Computed properties of Ag3BiGa2Se6 (I-4)

Ag3BiGa2Se6 was modelled from Ag3InGa2Se6 (I-4) by replacing In by Bi.

Method
Our DFT code relaxed the cell in HSE06, with our DFT code's soft PAW datasets, plane waves to 420 eV, Gaussian smearing of 0.02 eV. A copy was also relaxed with r2SCAN (our DFT code) and the machine-learned potential PET-MAD-S 1.6.

Computing times, on virtual CPUs of a shared AMD EPYC server
Method | k-points | One run
HSE06 (our DFT code) | 4×4×4 | 2 min on 16 CPUs
r2SCAN (our DFT code) | 4×4×4 | 2.6 min on 2 CPUs
r2SCAN+D3(BJ) (our DFT code) | 4×4×4 | 2.6 min on 2 CPUs
MN15 (VASP) | 2×2×2 | not given
PET-MAD-S 1.6 | n/a | 1.5 s on 1 CPU
One run is the wall time to compute the 24-atom cell from scratch, at fixed geometry with those k-points, plus any analysis of its bands, orbitals and charges, which differs between methods.

Spin-orbit coupling is left out of the properties listed below, though the crystal holds Bi.

Structure
{"space_group": "I-4 (No. 82)", "abc_angstrom": [6.101, 6.101, 35.339], "angles": [90, 90, 90], "sites": [["Ga", "2b", 0, 0, 0.5], ["Ga", "2d", 0.5, 0, 0.25], ["Ga", "4f", 0, 0.5, 0.0766], ["Se", "8g", 0.2493, 0.2814, 0.0383], ["Se", "8g", 0.2282, 0.2665, 0.3842], ["Se", "8g", 0.2875, 0.25, 0.2112], ["Ag", "2a", 0, 0, 0], ["Ag", "2c", 0, 0.5, 0.25], ["Ag", "4e", 0, 0, 0.3393], ["Ag", "4f", 0.5, 0, 0.0779], ["Bi", "4e", 0, 0, 0.1657]]}

Stability
At 0 K, PET-MAD-S 1.6 finds it unstable, with imaginary vibration at the zone centre (down to 27i cm⁻¹).

Properties
Method | Band gap (eV) | Formation energy (eV/atom) | Volume per atom (Å³) | Harmonic-mean electron mass (m_e)
HSE06 | 1.73 | −0.442 | 27.40 | n/a
r2SCAN | 1.34 | −0.413 | 27.12 | 0.635
PET-MAD-S 1.6 | n/a | −0.409 | 27.21 | n/a

MN15 typically makes a semiconductor's gap 1.1 eV too wide. The hybrid MN15 in the program VASP disagrees on the band gap, giving 2.88 eV.